Relaxed structures: NbNO

In NbNO, a fraction x of the O atoms was replaced by S. Every composition used one cell of 12 atoms with 4 of these sites, and the atoms and the lattice relaxed.

NbNO (P21/c), relaxed in LDA (our DFT code):
{"group": "P2_1/c", "cell": {"a": 4.921, "b": 4.991, "c": 5.136, "beta": 100.06}, "sites": [["N", "4e", 0.0596, 0.7452, 0.5214], ["Nb", "4e", 0.206, 0.0484, 0.2822], ["O", "4e", 0.4387, 0.1758, 0.6522]]}

NbNO (P21/c), relaxed in r2SCAN+D3(BJ)-ATM (our DFT code):
{"group": "P2_1/c", "cell": {"a": 4.971, "b": 5.033, "c": 5.186, "beta": 99.69}, "sites": [["N", "4e", 0.0556, 0.745, 0.5246], ["Nb", "4e", 0.2073, 0.048, 0.2806], ["O", "4e", 0.4391, 0.1776, 0.6511]]}

NbNO (P21/c), relaxed in MS1 (VASP):
{"group": "P2_1/c", "cell": {"a": 4.988, "b": 5.04, "c": 5.21, "beta": 99.63}, "sites": [["N", "4e", 0.0539, 0.7453, 0.5276], ["Nb", "4e", 0.2073, 0.05, 0.2783], ["O", "4e", 0.44, 0.1801, 0.649]]}

NbNO (P21/c), relaxed in MS-B86bl (VASP):
{"group": "P2_1/c", "cell": {"a": 4.997, "b": 5.049, "c": 5.215, "beta": 99.72}, "sites": [["N", "4e", 0.0552, 0.7452, 0.5268], ["Nb", "4e", 0.2067, 0.0504, 0.2788], ["O", "4e", 0.4394, 0.1794, 0.6496]]}

NbNO (P21/c), relaxed in ωB97X (VASP):
{"group": "P2_1/c", "cell": {"a": 4.989, "b": 5.019, "c": 5.195, "beta": 99.32}, "sites": [["N", "4e", 0.0487, 0.7446, 0.531], ["Nb", "4e", 0.2083, 0.0493, 0.278], ["O", "4e", 0.4401, 0.1829, 0.6472]]}

Nb4N4SO3 (P1), relaxed in PBEsol (Quantum ESPRESSO):
12
Lattice="0.8409 -5.057 -0.2183 -0.1542 0.1938 5.148 -5.2779 -0.0369 0.1607" pbc="T T T"
Nb -1.228 -0.92 0.272
S -3.166 -2.205 0.889
N -4.416 -4.703 1.18
N -1.739 -4.741 1.21
O -0.485 -2.125 1.598
Nb -4.088 -0.872 2.535
Nb -0.612 -3.845 2.713
O -4.15 -2.8 3.514
N -2.783 -0.164 3.898
N -0.181 -0.18 3.852
O -1.48 -2.802 4.102
Nb -3.22 -4.042 4.782

Nb4N4SO3 (P1), relaxed in LDA (our DFT code):
12
Lattice="0.8397 -5.0045 -0.2081 -0.1537 0.1825 5.1272 -5.2388 -0.0317 0.1607" pbc="T T T"
Nb -1.217 -0.929 0.26
S -3.173 -2.171 0.863
N -1.724 -4.69 1.215
N -4.388 -4.648 1.184
O -0.499 -2.103 1.618
Nb -4.061 -0.863 2.528
Nb -0.593 -3.809 2.709
O -4.103 -2.776 3.491
N -0.172 -0.192 3.836
N -2.75 -0.164 3.877
O -1.454 -2.764 4.119
Nb -3.183 -4.012 4.778

Nb4N4SO3 (P1), relaxed in r2SCAN+D3(BJ)-ATM (our DFT code):
12
Lattice="0.8418 -5.1046 -0.2309 -0.1699 0.2056 5.1557 -5.3077 -0.0415 0.1763" pbc="T T T"
Nb -1.24 -0.927 0.278
S -3.139 -2.255 0.948
N -4.415 -4.785 1.171
N -1.73 -4.808 1.2
O -0.461 -2.148 1.572
Nb -4.114 -0.89 2.552
Nb -0.647 -3.857 2.709
O -4.216 -2.81 3.551
N -2.841 -0.139 3.921
N -0.216 -0.149 3.852
O -1.523 -2.819 4.07
Nb -3.27 -4.057 4.782

Nb4N4SO3 (P1), relaxed in HSE06 (our DFT code):
12
Lattice="0.8414 -5.1134 -0.2467 -0.1656 0.2234 5.1385 -5.2852 -0.0375 0.1717" pbc="T T T"
Nb -1.234 -0.906 0.29
S -3.113 -2.255 0.94
N -4.381 -4.79 1.15
N -1.718 -4.821 1.181
O -0.448 -2.138 1.552
Nb -4.089 -0.882 2.534
Nb -0.644 -3.851 2.686
O -4.203 -2.799 3.531
N -0.217 -0.12 3.844
N -2.834 -0.125 3.908
O -1.525 -2.837 4.026
Nb -3.25 -4.041 4.738

Nb2N2SO (P-1), relaxed in r2SCAN (our DFT code):
{"group": "P-1", "cell": {"a": 5.193, "b": 5.325, "c": 5.449, "alpha": 85.23, "beta": 83.21, "gamma": 80.9}, "sites": [["N", "2i", 0.0346, 0.2648, 0.4788], ["N", "2i", 0.0601, 0.2464, 0.9797], ["Nb", "2i", 0.164, 0.9486, 0.7326], ["Nb", "2i", 0.1949, 0.5075, 0.2182], ["O", "2i", 0.4328, 0.6802, 0.8523], ["S", "2i", 0.4282, 0.831, 0.3348]]}

Nb2N2SO (P-1), relaxed in PBEsol (Quantum ESPRESSO):
{"group": "P-1", "cell": {"a": 5.09, "b": 5.321, "c": 5.422, "alpha": 85.43, "beta": 82.96, "gamma": 81.26}, "sites": [["N", "2i", 0.04, 0.2676, 0.484], ["N", "2i", 0.0693, 0.2462, 0.9819], ["Nb", "2i", 0.1555, 0.9527, 0.731], ["Nb", "2i", 0.1947, 0.5098, 0.213], ["O", "2i", 0.4262, 0.6739, 0.85], ["S", "2i", 0.4222, 0.8415, 0.3304]]}

Nb2N2SO (P-1), relaxed in LDA (our DFT code):
{"group": "P-1", "cell": {"a": 5.052, "b": 5.295, "c": 5.39, "alpha": 85.37, "beta": 82.8, "gamma": 81.28}, "sites": [["N", "2i", 0.0407, 0.2676, 0.4843], ["N", "2i", 0.0706, 0.2461, 0.9821], ["Nb", "2i", 0.1542, 0.953, 0.7309], ["Nb", "2i", 0.1952, 0.5103, 0.212], ["O", "2i", 0.4252, 0.6732, 0.8506], ["S", "2i", 0.4228, 0.8422, 0.3297]]}

Nb2N2SO (P-1), relaxed in r2SCAN+D3(BJ)-ATM (our DFT code):
{"group": "P-1", "cell": {"a": 5.175, "b": 5.318, "c": 5.436, "alpha": 85.29, "beta": 83.21, "gamma": 80.97}, "sites": [["N", "2i", 0.035, 0.2651, 0.4797], ["N", "2i", 0.0613, 0.2465, 0.9803], ["Nb", "2i", 0.1633, 0.9492, 0.7324], ["Nb", "2i", 0.1949, 0.5074, 0.2176], ["O", "2i", 0.4321, 0.6789, 0.8516], ["S", "2i", 0.4276, 0.8326, 0.3336]]}

Nb2N2SO (P-1), relaxed in HSE06 (our DFT code):
{"group": "P-1", "cell": {"a": 5.147, "b": 5.307, "c": 5.416, "alpha": 85.4, "beta": 83.36, "gamma": 80.75}, "sites": [["N", "2i", 0.0326, 0.2662, 0.4805], ["N", "2i", 0.0601, 0.2469, 0.9806], ["Nb", "2i", 0.1628, 0.9493, 0.7327], ["Nb", "2i", 0.1946, 0.5066, 0.2183], ["O", "2i", 0.4329, 0.6787, 0.85], ["S", "2i", 0.4246, 0.8356, 0.333]]}

Nb4N4S3O (P1), relaxed in PBEsol (Quantum ESPRESSO):
12
Lattice="1.0798 -5.8138 0.1315 -0.0572 -0.1338 5.175 -5.3538 0.1941 0.0578" pbc="T T T"
Nb -1.315 -0.91 0.271
O -0.003 -2.102 1.247
S -2.676 -2.577 1.395
N -1.646 -5.515 1.481
N -4.303 -5.203 1.502
Nb -4.171 -0.856 2.372
Nb -0.28 -5.099 2.962
S -1.565 -3.272 3.943
N -0.058 -0.482 3.897
N -2.735 -0.426 3.944
S -4.297 -3.139 3.984
Nb -2.938 -4.941 5.185

Nb4N4S3O (P1), relaxed in LDA (our DFT code):
12
Lattice="1.0739 -5.7644 0.1238 -0.0575 -0.1267 5.1416 -5.328 0.192 0.0583" pbc="T T T"
Nb -1.306 -0.905 0.269
O -0.007 -2.092 1.24
S -2.667 -2.564 1.385
N -1.637 -5.47 1.464
N -4.28 -5.159 1.488
Nb -4.15 -0.85 2.361
Nb -0.28 -5.047 2.934
S -1.558 -3.229 3.91
N -0.058 -0.472 3.872
N -2.722 -0.419 3.917
S -4.278 -3.096 3.957
Nb -2.925 -4.892 5.145

Nb4N4S3O (P1), relaxed in r2SCAN+D3(BJ)-ATM (our DFT code):
12
Lattice="1.0852 -5.8585 0.1215 -0.0591 -0.1256 5.2054 -5.3845 0.1951 0.06" pbc="T T T"
Nb -1.33 -0.92 0.27
O -0.002 -2.101 1.262
S -2.692 -2.583 1.395
N -1.663 -5.569 1.482
N -4.34 -5.258 1.497
Nb -4.202 -0.868 2.383
Nb -0.28 -5.127 2.965
N -0.058 -0.466 3.916
S -1.559 -3.308 3.982
S -4.321 -3.174 3.995
N -2.749 -0.397 3.969
Nb -2.954 -4.964 5.207

Nb4N4S3O (P1), relaxed in HSE06 (our DFT code):
12
Lattice="1.0847 -5.8925 0.1509 -0.0611 -0.153 5.196 -5.3452 0.2028 0.0616" pbc="T T T"
Nb -1.331 -0.912 0.273
O 0.02 -2.083 1.247
S -2.656 -2.583 1.407
N -1.659 -5.607 1.512
N -4.303 -5.288 1.53
Nb -4.175 -0.87 2.382
Nb -0.272 -5.187 2.986
N -0.064 -0.488 3.908
S -1.548 -3.368 3.997
S -4.287 -3.23 4.013
N -2.725 -0.418 3.968
Nb -2.93 -5.022 5.229

NbNS (P21/c), relaxed in PBEsol (Quantum ESPRESSO):
{"group": "P2_1/c", "cell": {"a": 5.823, "b": 5.261, "c": 5.44, "beta": 102.42}, "sites": [["N", "4e", 0.0595, 0.7488, 0.5128], ["Nb", "4e", 0.1493, 0.0304, 0.2862], ["S", "4e", 0.4494, 0.2458, 0.6054]]}

NbNS (P21/c), relaxed in LDA (our DFT code):
{"group": "P2_1/c", "cell": {"a": 5.782, "b": 5.231, "c": 5.416, "beta": 102.5}, "sites": [["N", "4e", 0.0592, 0.7488, 0.5128], ["Nb", "4e", 0.1494, 0.0302, 0.2863], ["S", "4e", 0.4507, 0.2464, 0.6054]]}

NbNS (P21/c), relaxed in r2SCAN+D3(BJ)-ATM (our DFT code):
{"group": "P2_1/c", "cell": {"a": 5.858, "b": 5.294, "c": 5.485, "beta": 102.15}, "sites": [["N", "4e", 0.0572, 0.7488, 0.513], ["Nb", "4e", 0.1502, 0.03, 0.2855], ["S", "4e", 0.4453, 0.242, 0.6073]]}
